Relaxed structures: NaMgLaTeO6

In NaMgLaTeO6, one Te atom in 4 was replaced by V or Nb. All runs used one cell of 40 atoms, in which the atoms and the lattice relaxed.

NaMgLaTeO6 (P21/m), relaxed in r2SCAN (VASP):
{"group": "P2_1/m", "cell": {"a": 5.559, "b": 5.533, "c": 7.848, "beta": 90.29}, "sites": [["La", "2e", 0.245, 0.75, 0.0012], ["Mg", "2e", 0.2516, 0.25, 0.7319], ["Na", "2e", 0.2353, 0.75, 0.4984], ["O", "2e", 0.1936, 0.25, 0.0069], ["O", "2e", 0.3306, 0.25, 0.4872], ["O", "4f", 0.0161, 0.0049, 0.2662], ["O", "4f", 0.4952, 0.0088, 0.201], ["Te", "2e", 0.2558, 0.25, 0.2567]]}

V substituting for Te in NaMgLaTeO6 (P21/m), 1 in 4, spin-polarized, relaxed in r2SCAN (VASP):
40
Lattice="-5.5341 5.504 0.0201 -5.5341 -5.504 0.0201 5.4701 0 7.8276" pbc="T T T"
O -4.478 -4.155 0.074
O -6.695 -1.376 0.103
O -4.478 1.403 0.074
O -2.817 -2.791 1.554
O -2.817 0.039 1.554
O -2.827 2.7 1.636
O -8.361 0.052 1.656
Te -4.145 -4.112 2.034
Mg -1.394 -1.376 2.013
Te -4.145 1.36 2.034
O -5.48 -2.753 2.069
O -5.48 0.001 2.069
Mg -6.982 -1.376 2.188
O 0.052 0.057 2.182
O -5.482 2.695 2.202
O -3.732 -4.018 3.85
O -3.732 1.266 3.85
Na 1.247 -1.376 3.875
Na -1.334 1.354 3.942
Na -4.231 -1.376 3.963
O -1.761 -1.376 4.02
Na -6.868 1.398 3.962
O -1.908 4.128 4.054
V -1.38 -1.376 5.656
O -5.67 -0.019 5.744
O -0.136 2.771 5.724
O -0.144 -2.676 5.814
O -0.144 -0.076 5.814
Mg -4.183 1.363 5.773
Mg 1.351 1.389 5.753
Te -1.463 4.128 5.85
O -2.723 -2.662 6.29
O -2.723 -0.09 6.29
O 2.732 -0.045 6.263
O -2.802 2.797 6.284
La -1.443 -4.055 7.81
La -4.162 -1.376 7.795
La 1.236 -1.376 7.796
La -1.443 1.303 7.81
O -1.085 4.128 7.783

V substituting for Te in NaMgLaTeO6 (P21/m), 1 in 4, spin-polarized, relaxed in PBEsol (VASP):
40
Lattice="-5.5383 5.499 -0.0034 -5.5383 -5.499 -0.0034 5.5076 0 7.8479" pbc="T T T"
O -6.659 -1.375 0.036
O -4.504 -4.15 0.05
O -4.504 1.401 0.05
O -2.804 -2.79 1.525
O -2.804 0.041 1.525
O -8.351 0.035 1.562
O -2.812 2.715 1.566
Te -4.135 -4.122 2.012
Mg -1.396 -1.375 2.007
Te -4.135 1.373 2.012
O -5.468 -2.756 2.085
Mg -6.96 -1.375 2.113
O -5.468 0.007 2.085
O 0.058 0.037 2.195
O -5.481 2.712 2.192
O -3.687 -4.066 3.834
O -3.687 1.316 3.834
Na 1.238 -1.375 3.907
Na -1.313 1.336 3.94
Na -6.852 1.413 3.936
Na -4.187 -1.375 3.971
O -1.914 4.124 4.032
O -1.709 -1.375 4.052
V -1.377 -1.375 5.714
O -5.656 -0.002 5.699
O -0.118 2.751 5.703
O -0.125 -2.684 5.844
O -0.125 -0.065 5.844
Mg -4.16 1.371 5.758
Mg 1.379 1.379 5.761
Te -1.449 4.124 5.843
O -2.736 -2.677 6.245
O -2.736 -0.073 6.245
O 2.749 -0.041 6.309
O -2.79 2.791 6.305
La -4.106 -1.375 7.741
La -1.415 -4.027 7.764
La 1.218 -1.375 7.828
La -1.415 1.277 7.764
O -1.013 4.124 7.776

Nb substituting for Te in NaMgLaTeO6 (P21/m), 1 in 4, spin-polarized, relaxed in r2SCAN (VASP):
40
Lattice="-5.5649 5.5398 -0.0057 -5.5649 -5.5398 -0.0057 5.5371 0 7.8963" pbc="T T T"
O -4.524 -4.145 0.087
O -6.63 -1.385 0.056
O -4.524 1.375 0.087
O -2.825 -2.826 1.557
O -8.386 0.05 1.591
O -2.825 0.056 1.557
O -2.822 2.719 1.596
Te -4.151 -4.155 2.029
Mg -1.408 -1.385 2.024
Te -4.151 1.385 2.029
Mg -6.97 -1.385 2.107
O -5.484 2.737 2.146
O -5.479 -2.797 2.157
O -5.479 0.027 2.157
O 0.081 0.033 2.152
O -3.724 -4.139 3.843
O -3.724 1.369 3.843
Na -4.272 -1.385 3.92
Na 1.316 -1.385 3.902
Na -6.88 1.335 3.904
Na -1.316 1.435 3.909
O -1.819 -1.385 3.953
O -1.854 4.155 4.052
Nb -1.447 -1.385 5.743
O -5.677 -0.027 5.762
Mg -4.178 1.38 5.782
Mg 1.387 1.39 5.788
O -0.113 2.797 5.767
O -0.08 -2.766 5.861
O -0.08 -0.004 5.861
Te -1.444 4.155 5.867
O -2.809 -2.743 6.339
O 2.79 -0.052 6.308
O -2.809 -0.027 6.339
O -2.775 2.822 6.302
La -1.416 -4.11 7.833
La -4.173 -1.385 7.848
La -1.416 1.34 7.833
O -1.069 4.155 7.818
La 1.279 -1.385 7.881

Nb substituting for Te in NaMgLaTeO6 (P21/m), 1 in 4, spin-polarized, relaxed in PBEsol (VASP):
40
Lattice="-5.5688 5.5301 -0.0061 -5.5688 -5.5301 -0.0061 5.5416 0 7.9012" pbc="T T T"
O -6.636 -1.383 0.047
O -4.546 -4.138 0.074
O -4.546 1.373 0.074
O -2.82 -2.815 1.527
O -2.82 0.05 1.527
O -8.388 0.04 1.559
O -2.82 2.725 1.565
Te -4.151 -4.147 2.022
Mg -1.417 -1.383 2.021
Te -4.151 1.382 2.022
Mg -6.979 -1.383 2.102
O -5.486 -2.782 2.158
O -5.486 0.017 2.158
O 0.077 0.024 2.156
O -5.492 2.741 2.15
O -3.702 -4.135 3.847
O -3.702 1.37 3.847
Na -4.267 -1.383 3.929
Na 1.297 -1.383 3.91
Na -6.875 1.358 3.912
Na -1.306 1.407 3.918
O -1.808 -1.383 3.965
O -1.88 4.148 4.056
Nb -1.441 -1.383 5.763
O -5.679 -0.016 5.766
Mg -4.178 1.381 5.792
Mg 1.391 1.384 5.798
O -0.11 2.781 5.773
O -0.081 -2.762 5.872
O -0.081 -0.003 5.872
Te -1.45 4.148 5.883
O 2.783 -0.046 6.346
O -2.786 2.811 6.34
O -2.81 -2.736 6.351
O -2.81 -0.029 6.351
La -1.416 -4.083 7.832
La -4.173 -1.383 7.841
La -1.416 1.318 7.832
O -1.041 4.148 7.833
La 1.256 -1.383 7.884
